Be2ZnCd3SSe5 (P3m1)

This crystal was modelled from Mg2Zn4SSe5 (P3m1; itself made from ZnSe by substitution) by replacing 75% of the Zn by Cd in an ordered pattern, then replacing Mg by Be.

PBE: plane-wave DFT (our DFT code), gave the structure
HSE06: hybrid DFT (VASP), at the PBE geometry
PET-OMAD-S: machine-learned potential, relaxed for itself

Computing times, on virtual CPUs of a shared Intel Xeon (Granite Rapids) server
Method | k-points | One run
PBE (our DFT code) | 7×7×1 | 1.8 min on 1 CPU
HSE06 (VASP) | 4×4×1 | not given
PET-OMAD-S | n/a | under 1 s on 1 CPU
One run is the wall time to compute the 12-atom cell from scratch, at fixed geometry with those k-points, plus any analysis of its bands, orbitals and charges, which differs between methods.

The formation energy's elemental references include the S8 molecule.

Property | PBE | HSE06 | PET-OMAD-S
Band gap (eV) | 0.70 | 1.67 | n/a
Formation energy (eV/atom) | −0.598 | n/a | −0.585
Volume per atom (Å³) | 23.72 | n/a | 22.67
Bulk modulus (GPa) | 53 | n/a | 60
Harmonic-mean electron mass (m_e) | 0.123 | n/a | n/a

In PBE the gap is direct; the valence edge is mainly Se p; the conduction edge is mainly Cd s and Zn s.

At 0 K, PET-OMAD-S finds no imaginary vibration in a supercell of 48 atoms.

data_Be2ZnCd3SSe5
_symmetry_space_group_name_H-M 'P3m1'
_symmetry_Int_Tables_number 156
_cell_length_a 4.016
_cell_length_b 4.016
_cell_length_c 20.378
_cell_angle_alpha 90
_cell_angle_beta 90
_cell_angle_gamma 120
loop_
_atom_site_label
_atom_site_fract_x
_atom_site_fract_y
_atom_site_fract_z
Be1 0.3333 0.6667 0.6843
Be2 0.6667 0.3333 0.8267
S1 0.3333 0.6667 0.1184
Cd1 0.3333 0.6667 0.9942
Zn1 0.6667 0.3333 0.1539
Cd2 0.3333 0.6667 0.3332
Cd3 0.6667 0.3333 0.5214
Se1 0.6667 0.3333 0.2746
Se2 0.3333 0.6667 0.4623
Se3 0.6667 0.3333 0.6514
Se4 0.3333 0.6667 0.794
Se5 0.6667 0.3333 0.9355